Relaxed structures: WS2

One point defect at a time was put into strained WS2: S vacancy; W vacancy. The perfect cell has 24 atoms. Its lattice was held, and the atoms relaxed.

WS2 (P63/mmc), under -1.5% of biaxial strain in the (0001) plane, relaxed in PBE+D3(BJ) (VASP):
{"group": "P6_3/mmc", "cell": {"a": 3.106, "c": 12.193}, "sites": [["S", "4f", "1/3", "2/3", 0.6194], ["W", "2c", "1/3", "2/3", 0.25]]}

A neutral S vacancy in WS2 (P63/mmc), under -1.5% of biaxial strain in the (0001) plane, 24-atom cell, relaxed in PBE+D3(BJ) (VASP):
{"group": "P3m1", "cell": {"a": 6.213, "c": 12.193}, "sites": [["S", "1a", 0, 0, 0.8823], ["S", "1b", "1/3", "2/3", 0.1202], ["S", "1b", "1/3", "2/3", 0.3814], ["S", "3d", 0.0011, 0.5006, 0.6192], ["S", "3d", 0.3326, 0.1663, 0.3814], ["S", "3d", 0.3337, 0.1668, 0.1201], ["S", "3d", 0.5029, 0.0057, 0.8781], ["W", "1a", 0, 0, 0.2505], ["W", "1b", "1/3", "2/3", 0.7488], ["W", "3d", 0.3235, 0.1617, 0.7495], ["W", "3d", 0.5, 0.0001, 0.2509]]}

A neutral W vacancy in WS2 (P63/mmc), under -1.5% of biaxial strain in the (0001) plane, 24-atom cell, spin-polarized, relaxed in PBE+D3(BJ) (VASP):
{"group": "P-6m2", "cell": {"a": 6.213, "c": 12.193}, "sites": [["S", "2g", 0, 0, 0.3695], ["S", "2h", "1/3", "2/3", 0.1266], ["S", "6n", 0.3313, 0.1657, 0.1292], ["S", "6n", 0.5, 0, 0.3693], ["W", "1d", "1/3", "2/3", 0.5], ["W", "3j", 0.5061, 0.0122, 0], ["W", "3k", 0.3334, 0.1667, 0.5]]}
